Relaxed structures: Zr2PdSb3

In Zr2PdSb3, a fraction x of the Sb atoms was replaced by Bi. Every composition used one cell of 12 atoms with 6 of these sites, and the atoms and the lattice relaxed.

Zr2PdSb3 (P-4m2), relaxed in r2SCAN:
{"group": "P-4m2", "cell": {"a": 3.958, "c": 8.628}, "sites": [["Pd", "1a", 0, 0, 0], ["Sb", "1b", 0.5, 0.5, 0], ["Sb", "2g", 0, 0.5, 0.3799], ["Zr", "2g", 0, 0.5, 0.7402]]}

Zr2PdSb3 (P-4m2), relaxed in PBEsol:
{"group": "P-4m2", "cell": {"a": 3.914, "c": 8.53}, "sites": [["Pd", "1a", 0, 0, 0], ["Sb", "1b", 0.5, 0.5, 0], ["Sb", "2g", 0, 0.5, 0.3812], ["Zr", "2g", 0, 0.5, 0.7411]]}

Zr4Pd2BiSb5 (I-42m), relaxed in PBEsol:
{"group": "I-42m", "cell": {"a": 5.57, "c": 17.107}, "sites": [["Bi", "2a", 0, 0, 0], ["Pd", "4c", 0, 0.5, 0], ["Sb", "2b", 0, 0, 0.5], ["Sb", "8i", 0.2475, 0.2475, 0.1903], ["Zr", "8i", 0.2459, 0.2459, 0.369]]}

Zr4Pd2Bi3Sb3 (Fmm2), relaxed in PBEsol:
{"group": "Fmm2", "cell": {"a": 7.924, "b": 8.009, "c": 17.176}, "sites": [["Bi", "4a", 0, 0, 0.0603], ["Bi", "8c", 0, 0.2483, 0.2509], ["Pd", "8d", 0.2492, 0, 0.7481], ["Sb", "4a", 0, 0, 0.5619], ["Sb", "8b", 0.25, 0.25, 0.4397], ["Zr", "4a", 0, 0, 0.3831], ["Zr", "4a", 0, 0, 0.8802], ["Zr", "8b", 0.25, 0.25, 0.1186]]}

Zr4Pd2Bi5Sb (Fmm2), relaxed in PBEsol:
{"group": "Fmm2", "cell": {"a": 8.025, "b": 8.057, "c": 17.247}, "sites": [["Bi", "4a", 0, 0, 0.4395], ["Bi", "8b", 0.25, 0.25, 0.0612], ["Bi", "8d", 0.2486, 0, 0.2505], ["Pd", "8c", 0, 0.2496, 0.749], ["Sb", "4a", 0, 0, 0.9382], ["Zr", "4a", 0, 0, 0.1198], ["Zr", "4a", 0, 0, 0.6225], ["Zr", "8b", 0.25, 0.25, 0.3792]]}

Zr2PdBi3 (P-4m2), relaxed in PBEsol:
{"group": "P-4m2", "cell": {"a": 4.038, "c": 8.645}, "sites": [["Bi", "1b", 0.5, 0.5, 0], ["Bi", "2g", 0, 0.5, 0.3771], ["Pd", "1a", 0, 0, 0], ["Zr", "2g", 0, 0.5, 0.7442]]}
